Tetragonal Ti3Nb2N5 from first principles

The starting structure is that of TiN (Fm-3m), with 2/5 of the Ti replaced by Nb in one ordered arrangement.

We optimised the atoms and lattice with plane-wave PBEsol in Quantum ESPRESSO, keeping the symmetry. For comparison we relaxed it with the machine-learned potential PET-OMAD-S.

Computing times, on virtual CPUs of a shared server
Method | k-points | One run
PBEsol (Quantum ESPRESSO) | 10×10×10 | 3.9 min on 8 CPUs
PET-OMAD-S | n/a | under 1 s on 1 CPU
One run is the wall time to compute the 10-atom cell from scratch, at fixed geometry with those k-points, plus any analysis of its bands, orbitals and charges, which differs between methods.

The density of states is a broadened average over interpolated bands, and can be 20% or more from the value at the Fermi level itself.

The crystal is tetragonal, I4/mmm (No. 139), with a = 3.025 Å, c = 21.456 Å. Its sites are N 4e (0, 0, 0.4012), 2a (0, 0, 0), 4e (0, 0, 0.1942); Ti 4e (0, 0, 0.0948), 2b (0, 0, 1/2); Nb 4e (0, 0, 0.2980).

At 0 K, PET-OMAD-S finds it unstable, with imaginary vibration in a supercell of 40 atoms (down to 65i cm⁻¹).

Property | PBEsol | PET-OMAD-S
Formation energy (eV/atom) | −1.660 | −1.651
Volume per atom (Å³) | 9.82 | 9.82
Bulk modulus (GPa) | n/a | 280
Density of states at E_F (states/eV per atom) | 0.39 | n/a

It has no band gap in PBEsol, and the states at the Fermi level are mainly Ti d and Nb d.